Relaxed structures: Mg2In3GaO8

One point defect at a time was put into Mg2In3GaO8: Ga vacancy; Mg-on-In antisite; Ga-on-In antisite. The perfect cell has 56 atoms. Its lattice was held, and the atoms relaxed.

Mg2In3GaO8 (R-3m), relaxed in SG4 (VASP):
{"group": "R-3m", "cell": {"a": 6.257, "c": 15.138}, "sites": [["Ga", "3b", 0, 0, 0.5], ["In", "9e", 0, 0.5, 0], ["Mg", "6c", 0, 0, 0.1264], ["O", "6c", 0, 0, 0.2562], ["O", "18h", 0.0266, 0.5133, 0.2461]]}

A neutral Ga vacancy in Mg2In3GaO8 (R-3m), 56-atom cell, spin-polarized, relaxed in r2SCAN (our DFT code):
{"group": "R-3m", "cell": {"a": 12.505, "c": 15.109}, "sites": [["Ga", "9d", 0, 0.5, 0.5], ["In", "18f", 0, 0.2491, 0], ["In", "18h", 0.0834, 0.1669, 0.6608], ["Mg", "6c", 0, 0, 0.1291], ["Mg", "18h", 0.0137, 0.5068, 0.8751], ["O", "6c", 0, 0, 0.2609], ["O", "18h", 0.0028, 0.5014, 0.7452], ["O", "18h", 0.0895, 0.179, 0.4073], ["O", "18h", 0.0895, 0.179, 0.9126], ["O", "36i", 0.0179, 0.258, 0.7534]]}

A neutral Ga vacancy in Mg2In3GaO8 (R-3m), 56-atom cell, spin-polarized, relaxed in PBEsol (our DFT code):
{"group": "R-3m", "cell": {"a": 12.516, "c": 15.131}, "sites": [["Ga", "9d", 0, 0.5, 0.5], ["In", "18f", 0, 0.2491, 0], ["In", "18h", 0.083, 0.1661, 0.6618], ["Mg", "6c", 0, 0, 0.1277], ["Mg", "18h", 0.0118, 0.5059, 0.8768], ["O", "6c", 0, 0, 0.2583], ["O", "18h", 0.0022, 0.5011, 0.7455], ["O", "18h", 0.0894, 0.1788, 0.9132], ["O", "18h", 0.0907, 0.1815, 0.4012], ["O", "36i", 0.0188, 0.2593, 0.7545]]}

A neutral Mg-on-In antisite in Mg2In3GaO8 (R-3m), 56-atom cell, spin-polarized, relaxed in r2SCAN (our DFT code):
{"group": "C2/m", "cell": {"a": 12.393, "b": 12.505, "c": 8.803, "beta": 90.73}, "sites": [["Ga", "4g", 0, 0.2497, 0], ["Ga", "4i", 0.2451, 0.5, 0.5023], ["In", "2c", 0, 0, 0.5], ["In", "4e", 0.25, 0.25, 0], ["In", "8j", 0.1217, 0.376, 0.2548], ["In", "8j", 0.1246, 0.125, 0.2503], ["Mg", "2d", 0, 0.5, 0.5], ["Mg", "4i", 0.1214, 0.5, 0.8715], ["Mg", "4i", 0.1248, 0, 0.8721], ["Mg", "8j", 0.1274, 0.2513, 0.625], ["O", "4i", 0.0046, 0.5, 0.2645], ["O", "4i", 0.0062, 0, 0.2563], ["O", "4i", 0.2455, 0.5, 0.2685], ["O", "4i", 0.2467, 0, 0.2658], ["O", "8j", 0.0019, 0.2494, 0.2316], ["O", "8j", 0.1172, 0.3648, 0.0049], ["O", "8j", 0.1179, 0.1354, 0.0033], ["O", "8j", 0.1295, 0.3873, 0.499], ["O", "8j", 0.1327, 0.1147, 0.4961], ["O", "8j", 0.2422, 0.251, 0.2437]]}

A neutral Mg-on-In antisite in Mg2In3GaO8 (R-3m), 56-atom cell, spin-polarized, relaxed in PBEsol (our DFT code):
{"group": "C2/m", "cell": {"a": 12.408, "b": 12.516, "c": 8.812, "beta": 90.7}, "sites": [["Ga", "4g", 0, 0.2499, 0], ["Ga", "4i", 0.2449, 0.5, 0.5024], ["In", "2c", 0, 0, 0.5], ["In", "4e", 0.25, 0.25, 0], ["In", "8j", 0.1217, 0.376, 0.2548], ["In", "8j", 0.1247, 0.1251, 0.2503], ["Mg", "2d", 0, 0.5, 0.5], ["Mg", "4i", 0.1211, 0.5, 0.8719], ["Mg", "4i", 0.1248, 0, 0.8722], ["Mg", "8j", 0.1274, 0.2516, 0.6245], ["O", "4i", 0.0047, 0.5, 0.2644], ["O", "4i", 0.0063, 0, 0.2562], ["O", "4i", 0.2457, 0.5, 0.2684], ["O", "4i", 0.2468, 0, 0.2654], ["O", "8j", 0.0018, 0.2493, 0.2318], ["O", "8j", 0.1172, 0.3647, 0.0049], ["O", "8j", 0.1179, 0.1354, 0.0032], ["O", "8j", 0.1295, 0.3873, 0.499], ["O", "8j", 0.1327, 0.1146, 0.4961], ["O", "8j", 0.2422, 0.251, 0.2436]]}

A neutral Ga-on-In antisite in Mg2In3GaO8 (R-3m), 56-atom cell, relaxed in r2SCAN (our DFT code):
{"group": "C2/m", "cell": {"a": 12.393, "b": 12.505, "c": 8.803, "beta": 90.73}, "sites": [["Ga", "2d", 0, 0.5, 0.5], ["Ga", "4g", 0, 0.2503, 0], ["Ga", "4i", 0.2457, 0.5, 0.5024], ["In", "2c", 0, 0, 0.5], ["In", "4e", 0.25, 0.25, 0], ["In", "8j", 0.1223, 0.3756, 0.2535], ["In", "8j", 0.1249, 0.125, 0.2499], ["Mg", "4i", 0.122, 0.5, 0.8695], ["Mg", "4i", 0.1251, 0, 0.8717], ["Mg", "8j", 0.1258, 0.2518, 0.6261], ["O", "4i", 0.0032, 0.5, 0.2734], ["O", "4i", 0.0061, 0, 0.2571], ["O", "4i", 0.2446, 0.5, 0.2701], ["O", "4i", 0.2469, 0, 0.2674], ["O", "8j", 0.0026, 0.2496, 0.2315], ["O", "8j", 0.117, 0.3657, 0.0044], ["O", "8j", 0.1182, 0.1354, 0.003], ["O", "8j", 0.1228, 0.3906, 0.4998], ["O", "8j", 0.134, 0.1151, 0.4966], ["O", "8j", 0.2427, 0.2509, 0.2449]]}

A neutral Ga-on-In antisite in Mg2In3GaO8 (R-3m), 56-atom cell, relaxed in PBEsol (our DFT code):
{"group": "C2/m", "cell": {"a": 12.408, "b": 12.516, "c": 8.812, "beta": 90.7}, "sites": [["Ga", "2d", 0, 0.5, 0.5], ["Ga", "4g", 0, 0.2503, 0], ["Ga", "4i", 0.2458, 0.5, 0.5023], ["In", "2c", 0, 0, 0.5], ["In", "4e", 0.25, 0.25, 0], ["In", "8j", 0.1223, 0.3756, 0.2534], ["In", "8j", 0.1249, 0.125, 0.25], ["Mg", "4i", 0.1221, 0.5, 0.8697], ["Mg", "4i", 0.1252, 0, 0.8719], ["Mg", "8j", 0.1257, 0.2519, 0.6259], ["O", "4i", 0.0031, 0.5, 0.2732], ["O", "4i", 0.0061, 0, 0.257], ["O", "4i", 0.2447, 0.5, 0.27], ["O", "4i", 0.2469, 0, 0.2673], ["O", "8j", 0.0026, 0.2496, 0.2316], ["O", "8j", 0.117, 0.3658, 0.0044], ["O", "8j", 0.1182, 0.1354, 0.0029], ["O", "8j", 0.1228, 0.3905, 0.4998], ["O", "8j", 0.134, 0.1151, 0.4967], ["O", "8j", 0.2428, 0.2509, 0.2449]]}

A neutral Ga-on-In antisite in Mg2In3GaO8 (R-3m), 56-atom cell, relaxed in SG4 (VASP):
{"group": "C2/m", "cell": {"a": 12.411, "b": 12.514, "c": 8.812, "beta": 90.67}, "sites": [["Ga", "2d", 0, 0.5, 0.5], ["Ga", "4g", 0, 0.2503, 0], ["Ga", "4i", 0.2457, 0.5, 0.5025], ["In", "2c", 0, 0, 0.5], ["In", "4e", 0.25, 0.25, 0], ["In", "8j", 0.1223, 0.3756, 0.2534], ["In", "8j", 0.1249, 0.125, 0.2499], ["Mg", "4i", 0.122, 0.5, 0.8697], ["Mg", "4i", 0.1253, 0, 0.8718], ["Mg", "8j", 0.1257, 0.2519, 0.6258], ["O", "4i", 0.0028, 0.5, 0.2729], ["O", "4i", 0.0057, 0, 0.2567], ["O", "4i", 0.2451, 0.5, 0.2696], ["O", "4i", 0.2473, 0, 0.2669], ["O", "8j", 0.0022, 0.2496, 0.232], ["O", "8j", 0.117, 0.3662, 0.0041], ["O", "8j", 0.1182, 0.135, 0.0026], ["O", "8j", 0.1228, 0.3902, 0.5002], ["O", "8j", 0.134, 0.1155, 0.497], ["O", "8j", 0.2431, 0.2509, 0.2453]]}
